Relaxed structures: SrCu4P2

In SrCu4P2, every Cu atom was replaced by Li, Ag or Au. Each began in the structure of SrCu4P2, and the atoms and the lattice relaxed within its symmetry.

SrCu4P2 (R-3m), relaxed in rVV10 (VASP):
{"group": "R-3m", "cell": {"a": 4.104, "c": 23.405}, "sites": [["Cu", "6c", 0, 0, 0.1458], ["Cu", "6c", 0, 0, 0.4344], ["P", "6c", 0, 0, 0.2468], ["Sr", "3a", 0, 0, 0]]}

SrCu4P2 (R-3m), relaxed in r2SCAN+D3(BJ) (our DFT code):
{"group": "R-3m", "cell": {"a": 4.005, "c": 23.067}, "sites": [["Cu", "6c", 0, 0, 0.1444], ["Cu", "6c", 0, 0, 0.4351], ["P", "6c", 0, 0, 0.2453], ["Sr", "3a", 0, 0, 0]]}

SrCu4P2 (R-3m), relaxed in HISS (our DFT code):
{"group": "R-3m", "cell": {"a": 4.078, "c": 23.164}, "sites": [["Cu", "6c", 0, 0, 0.1434], ["Cu", "6c", 0, 0, 0.4335], ["P", "6c", 0, 0, 0.2452], ["Sr", "3a", 0, 0, 0]]}

SrCu4P2 (R-3m), relaxed in LDA (SIESTA):
{"group": "R-3m", "cell": {"a": 3.973, "c": 22.811}, "sites": [["Cu", "6c", 0, 0, 0.1448], ["Cu", "6c", 0, 0, 0.4374], ["P", "6c", 0, 0, 0.2462], ["Sr", "3a", 0, 0, 0]]}

SrLi4P2 (R-3m), relaxed in r2SCAN (our DFT code) (doubtful: two programs disagree under PBEsol):
{"group": "R-3m", "cell": {"a": 4.283, "c": 23.528}, "sites": [["Li", "6c", 0, 0, 0.1377], ["Li", "6c", 0, 0, 0.4298], ["P", "6c", 0, 0, 0.2458], ["Sr", "3a", 0, 0, 0]]}

SrLi4P2 (R-3m), relaxed in r2SCAN+D3(BJ) (our DFT code):
{"group": "R-3m", "cell": {"a": 4.245, "c": 23.277}, "sites": [["Li", "6c", 0, 0, 0.1376], ["Li", "6c", 0, 0, 0.4304], ["P", "6c", 0, 0, 0.2456], ["Sr", "3a", 0, 0, 0]]}

SrLi4P2 (R-3m), relaxed in HISS (our DFT code):
{"group": "R-3m", "cell": {"a": 4.267, "c": 23.452}, "sites": [["Li", "6c", 0, 0, 0.1375], ["Li", "6c", 0, 0, 0.4297], ["P", "6c", 0, 0, 0.2457], ["Sr", "3a", 0, 0, 0]]}

SrLi4P2 (R-3m), relaxed in LDA (SIESTA):
{"group": "R-3m", "cell": {"a": 4.219, "c": 22.959}, "sites": [["Li", "6c", 0, 0, 0.138], ["Li", "6c", 0, 0, 0.4315], ["P", "6c", 0, 0, 0.2465], ["Sr", "3a", 0, 0, 0]]}

SrAg4P2 (R-3m), unstable to distortion according to a learned potential, relaxed in r2SCAN+D3(BJ) (our DFT code):
{"group": "R-3m", "cell": {"a": 4.445, "c": 23.781}, "sites": [["Ag", "6c", 0, 0, 0.146], ["Ag", "6c", 0, 0, 0.4269], ["P", "6c", 0, 0, 0.2553], ["Sr", "3a", 0, 0, 0]]}

SrAg4P2 (R-3m), unstable to distortion according to a learned potential, relaxed in LDA (SIESTA):
{"group": "R-3m", "cell": {"a": 4.393, "c": 23.327}, "sites": [["Ag", "6c", 0, 0, 0.146], ["Ag", "6c", 0, 0, 0.4287], ["P", "6c", 0, 0, 0.2558], ["Sr", "3a", 0, 0, 0]]}

SrAu4P2 (R-3m), unstable to distortion according to a learned potential, relaxed in r2SCAN (our DFT code):
{"group": "R-3m", "cell": {"a": 4.453, "c": 24.495}, "sites": [["Au", "6c", 0, 0, 0.1502], ["Au", "6c", 0, 0, 0.4196], ["P", "6c", 0, 0, 0.253], ["Sr", "3a", 0, 0, 0]]}

SrAu4P2 (R-3m), unstable to distortion according to a learned potential, relaxed in rVV10 (VASP):
{"group": "R-3m", "cell": {"a": 4.552, "c": 24.52}, "sites": [["Au", "6c", 0, 0, 0.1503], ["Au", "6c", 0, 0, 0.4185], ["P", "6c", 0, 0, 0.2549], ["Sr", "3a", 0, 0, 0]]}

SrAu4P2 (R-3m), unstable to distortion according to a learned potential, relaxed in r2SCAN+D3(BJ) (our DFT code):
{"group": "R-3m", "cell": {"a": 4.427, "c": 24.189}, "sites": [["Au", "6c", 0, 0, 0.1493], ["Au", "6c", 0, 0, 0.4196], ["P", "6c", 0, 0, 0.2536], ["Sr", "3a", 0, 0, 0]]}

SrAu4P2 (R-3m), unstable to distortion according to a learned potential, relaxed in HISS (our DFT code):
{"group": "R-3m", "cell": {"a": 4.442, "c": 24.356}, "sites": [["Au", "6c", 0, 0, 0.1492], ["Au", "6c", 0, 0, 0.4206], ["P", "6c", 0, 0, 0.2526], ["Sr", "3a", 0, 0, 0]]}

SrAu4P2 (R-3m), unstable to distortion according to a learned potential, relaxed in HSE06 (our DFT code):
{"group": "R-3m", "cell": {"a": 4.453, "c": 24.377}, "sites": [["Au", "6c", 0, 0, 0.1491], ["Au", "6c", 0, 0, 0.4205], ["P", "6c", 0, 0, 0.2527], ["Sr", "3a", 0, 0, 0]]}

SrAu4P2 (R-3m), unstable to distortion according to a learned potential, relaxed in LDA (SIESTA):
{"group": "R-3m", "cell": {"a": 4.393, "c": 23.707}, "sites": [["Au", "6c", 0, 0, 0.1477], ["Au", "6c", 0, 0, 0.4217], ["P", "6c", 0, 0, 0.2548], ["Sr", "3a", 0, 0, 0]]}
